Crystal record: GdCo4Al (P6/mmm)

The starting structure is that of NdCo4Ga (P6/mmm), with Nd replaced by Gd, and Ga replaced by Al.

VASP relaxed the atoms and the lattice in PBE+U, with PBE PAW potentials (Al, Co, Gd), a 520 eV cutoff, Gaussian smearing of 0.1 eV, U = 6 eV on Gd f and 4×4×7 k-points along the computed cell's own vectors. The spins are collinear and spin–orbit coupling is left out, so no moment has an orbital part. An atom's moment is the part within a sphere round it, so the atoms' moments needn't add up to the cell's. In a test, such moments on V to Ni lay typically 0.2 to 0.4 μB from measured ordered moments. In a test, a search of spin orders like the one below ended with antiparallel spins for three in four known antiferromagnets, and with parallel ones for seven in eight ferromagnets.

Computing times, on virtual CPUs of a shared Intel Xeon server
Method | k-points | Work | Runs | Total CPU time
PBE+U (VASP) | 4×4×7 | 1 cell of 18 atoms, relaxed | 4 | 7.6 h
A total includes any relaxation, mostly from another method's geometry, and further runs for band edges, spin states, other properties or references, whose cells and meshes can differ.

The PBE+U formation energy is against the pure elements, each relaxed by the same method, and has no fitted corrections. In a test on known compounds, such values lay typically 0.05 eV per atom from measured enthalpies, and over 0.18 in one case of ten. It doesn't show whether the crystal is stable against other compounds.

The crystal is hexagonal (P6/mmm). Its 18-atom cell in fractional coordinates:
a, b, c = 8.633, 8.633, 4.012 Å; α, β, γ = 90°, 90°, 120°
Al 0 0.5 0.5
Al 0.5 0.5 0.5
Al 0.5 0 0.5
Co 0.3238 0.1619 0.5
Co 0.6762 0.8381 0.5
Co 0.8381 0.1619 0.5
Co 0.1619 0.8381 0.5
Co 0.8381 0.6762 0.5
Co 0.1619 0.3238 0.5
Co 0 0.6751 0
Co 0 0.3249 0
Co 0.3249 0.3249 0
Co 0.6751 0.6751 0
Co 0.6751 0 0
Co 0.3249 0 0
Gd 0.6667 0.3333 0
Gd 0.3333 0.6667 0
Gd 0 0 0

Spin moments in μB, in the same order of atoms:
PBE+U: 0.04 0.04 0.04 −1.24 −1.24 −1.24 −1.24 −1.24 −1.24 −1.17 −1.17 −1.17 −1.17 −1.17 −1.17 7.02 7.02 7.03

Property | Method and value
Net spin moment of the 18-atom cell | PBE+U gives 8.82 μB
Formation energy | PBE+U gives −0.259 eV/atom
Volume | PBE+U gives 14.39 Å³ per atom

In PBE+U the state given has antiparallel spins that don't cancel, and no gap or one of under 0.1 eV. Its spins started with sizes of 2.5 μB on Co and 7 μB on Gd. The crystal was first relaxed from a start with the spin of Gd opposed to those of the 3d metals, and one other pattern of signs was then tried at that geometry. The first state is the one given. The other had parallel spins, with a net moment of 34.12 μB for this cell, and lay 31 meV per atom of Co or Gd above it. An order that wasn't tried may lie lower. The relaxation kept the symmetry of the atoms and their starting spins. Any distortions of under 0.02 Å were then averaged out.